Relaxed structures: Y3PtIn3Sn2

Films of Y3PtIn3Sn2 with (10-10) faces were cut to different thicknesses. Each has the bulk's composition, and bare surfaces. Indices refer to the conventional cell of the ordered crystal (P-62m). The in-plane lattice was held at the bulk's, and all atoms relaxed.

Y3PtIn3Sn2 (P-62m), relaxed in PBEsol:
{"group": "P-62m", "cell": {"a": 7.513, "c": 4.347}, "sites": [["In", "3g", 0, 0.2374, 0.5], ["Pt", "1a", 0, 0, 0], ["Sn", "2d", "1/3", "2/3", 0.5], ["Y", "3f", 0, 0.6061, 0]]}

Y3PtIn3Sn2 (P-62m), relaxed in r2SCAN+D3(BJ)-ATM:
{"group": "P-62m", "cell": {"a": 7.557, "c": 4.379}, "sites": [["In", "3g", 0, 0.2365, 0.5], ["Pt", "1a", 0, 0, 0], ["Sn", "2d", "1/3", "2/3", 0.5], ["Y", "3f", 0, 0.6071, 0]]}

The (10-10) surface of Y3PtIn3Sn2 (P-62m), 6.5 Å film, relaxed in r2SCAN:
9
Lattice="7.5925 0 0 0 4.3961 0 0 0 18.1265" pbc="T T F"
Y 2.279 0 6.658
Sn 0.065 2.198 6.736
In 4.693 2.198 7.448
Pt 3.808 0 9.063
Y 6.83 0 9.063
In 1.863 2.198 9.063
In 4.693 2.198 10.678
Sn 0.065 2.198 11.39
Y 2.279 0 11.469

The (10-10) surface of Y3PtIn3Sn2 (P-62m), 6.5 Å film, relaxed in PBEsol:
9
Lattice="7.5131 0 0 0 4.3469 0 0 0 18.1265" pbc="T T F"
Y 2.262 0 6.67
Sn 0.055 2.173 6.743
In 4.648 2.173 7.458
Pt 3.76 0 9.063
Y 6.765 0 9.063
In 1.841 2.173 9.063
In 4.648 2.173 10.669
Sn 0.055 2.173 11.383
Y 2.262 0 11.456

The (10-10) surface of Y3PtIn3Sn2 (P-62m), 6.5 Å film, relaxed in r2SCAN+D3(BJ)-ATM:
9
Lattice="7.5571 0 0 0 4.3787 0 0 0 18.1265" pbc="T T F"
Y 2.271 0 6.652
Sn 0.059 2.189 6.736
In 4.674 2.189 7.449
Pt 3.787 0 9.063
Y 6.802 0 9.063
In 1.852 2.189 9.063
In 4.674 2.189 10.677
Sn 0.059 2.189 11.39
Y 2.271 0 11.475

The (10-10) surface of Y3PtIn3Sn2 (P-62m), 13.0 Å film, relaxed in r2SCAN:
18
Lattice="7.5925 0 0 0 4.3961 0 0 0 24.6325" pbc="T T F"
Y 2.323 0 6.654
Sn 0.091 2.198 6.747
In 4.656 2.198 7.298
Y 6.774 0 8.942
Pt 3.795 0 9.127
In 1.947 2.198 9.056
In 4.705 2.198 10.532
Sn 7.591 2.198 11.231
Y 2.285 0 11.664
Y 6.081 0 12.968
Sn 3.795 2.198 13.402
In 0.908 2.198 14.1
Pt 7.591 0 15.506
In 5.744 2.198 15.577
Y 2.977 0 15.691
In 0.86 2.198 17.334
Sn 3.887 2.198 17.885
Y 6.12 0 17.978

The (10-10) surface of Y3PtIn3Sn2 (P-62m), 13.0 Å film, relaxed in PBEsol:
18
Lattice="7.5131 0 0 0 4.3469 0 0 0 24.6325" pbc="T T F"
Y 2.29 0 6.701
Sn 0.074 2.173 6.783
In 4.612 2.173 7.361
Y 6.722 0 8.996
Pt 3.757 0 9.143
In 1.918 2.173 9.074
In 4.662 2.173 10.57
Sn 0.002 2.173 11.24
Y 2.26 0 11.665
Y 6.016 0 12.967
Sn 3.758 2.173 13.392
In 0.905 2.173 14.063
Pt 0 0 15.49
Y 2.966 0 15.636
In 5.675 2.173 15.558
In 0.855 2.173 17.271
Sn 3.83 2.173 17.85
Y 6.047 0 17.932

The (10-10) surface of Y3PtIn3Sn2 (P-62m), 13.0 Å film, relaxed in r2SCAN+D3(BJ)-ATM:
18
Lattice="7.5571 0 0 0 4.3787 0 0 0 24.6325" pbc="T T F"
Y 2.316 0 6.659
Sn 0.085 2.189 6.755
In 4.639 2.189 7.314
Y 6.75 0 8.955
Pt 3.777 0 9.137
In 1.935 2.189 9.063
In 4.682 2.189 10.544
Sn 7.555 2.189 11.233
Y 2.269 0 11.671
Y 6.047 0 12.961
Sn 3.776 2.189 13.399
In 0.903 2.189 14.088
Pt 7.555 0 15.495
In 5.714 2.189 15.569
Y 2.971 0 15.678
In 0.86 2.189 17.318
Sn 3.864 2.189 17.877
Y 6.095 0 17.973

The (10-10) surface of Y3PtIn3Sn2 (P-62m), 19.5 Å film, relaxed in r2SCAN:
27
Lattice="7.5925 0 0 0 4.3961 0 0 0 31.1385" pbc="T T F"
Y 2.34 0 6.659
Sn 0.107 2.198 6.75
In 4.677 2.198 7.29
Y 6.788 0 8.938
In 1.969 2.198 9.049
Pt 3.818 0 9.116
In 4.722 2.198 10.517
Sn 0 2.198 11.223
Y 2.307 0 11.615
Y 6.054 0 12.97
Sn 3.782 2.198 13.393
In 0.868 2.198 14.027
Y 2.941 0 15.569
Pt 7.549 0 15.569
In 5.756 2.198 15.569
In 0.868 2.198 17.111
Sn 3.782 2.198 17.745
Y 6.054 0 18.169
Y 2.307 0 19.523
Sn 0 2.198 19.915
In 4.722 2.198 20.621
Pt 3.818 0 22.023
In 1.969 2.198 22.089
Y 6.788 0 22.201
In 4.677 2.198 23.849
Sn 0.107 2.198 24.389
Y 2.34 0 24.48

The (10-10) surface of Y3PtIn3Sn2 (P-62m), 19.5 Å film, relaxed in PBEsol:
27
Lattice="7.5131 0 0 0 4.3469 0 0 0 31.1385" pbc="T T F"
Y 2.299 0 6.735
Sn 0.085 2.173 6.817
In 4.625 2.173 7.383
Y 6.73 0 9.015
In 1.933 2.173 9.1
Pt 3.772 0 9.164
In 4.673 2.173 10.582
Sn 7.511 2.173 11.259
Y 2.276 0 11.657
Y 5.996 0 12.991
Sn 3.751 2.173 13.41
In 0.876 2.173 14.029
Y 2.94 0 15.569
Pt 7.488 0 15.569
In 5.7 2.173 15.569
In 0.876 2.173 17.11
Sn 3.751 2.173 17.728
Y 5.996 0 18.147
Y 2.276 0 19.481
Sn 7.511 2.173 19.879
In 4.673 2.173 20.557
Pt 3.772 0 21.974
In 1.933 2.173 22.038
Y 6.73 0 22.123
In 4.625 2.173 23.756
Sn 0.085 2.173 24.322
Y 2.299 0 24.403

The (10-10) surface of Y3PtIn3Sn2 (P-62m), 19.5 Å film, relaxed in r2SCAN+D3(BJ)-ATM:
27
Lattice="7.5571 0 0 0 4.3787 0 0 0 31.1385" pbc="T T F"
Y 2.33 0 6.677
Sn 0.101 2.189 6.772
In 4.658 2.189 7.318
Y 6.763 0 8.963
Pt 3.799 0 9.139
In 1.956 2.189 9.07
In 4.699 2.189 10.542
Sn 7.556 2.189 11.239
Y 2.291 0 11.636
Y 6.024 0 12.974
Sn 3.766 2.189 13.401
In 0.866 2.189 14.029
Y 2.937 0 15.569
Pt 7.515 0 15.569
In 5.727 2.189 15.569
In 0.866 2.189 17.109
Sn 3.766 2.189 17.737
Y 6.024 0 18.164
Y 2.291 0 19.503
Sn 7.556 2.189 19.9
In 4.699 2.189 20.597
Pt 3.799 0 22
In 1.956 2.189 22.069
Y 6.763 0 22.175
In 4.658 2.189 23.82
Sn 0.101 2.189 24.366
Y 2.33 0 24.462
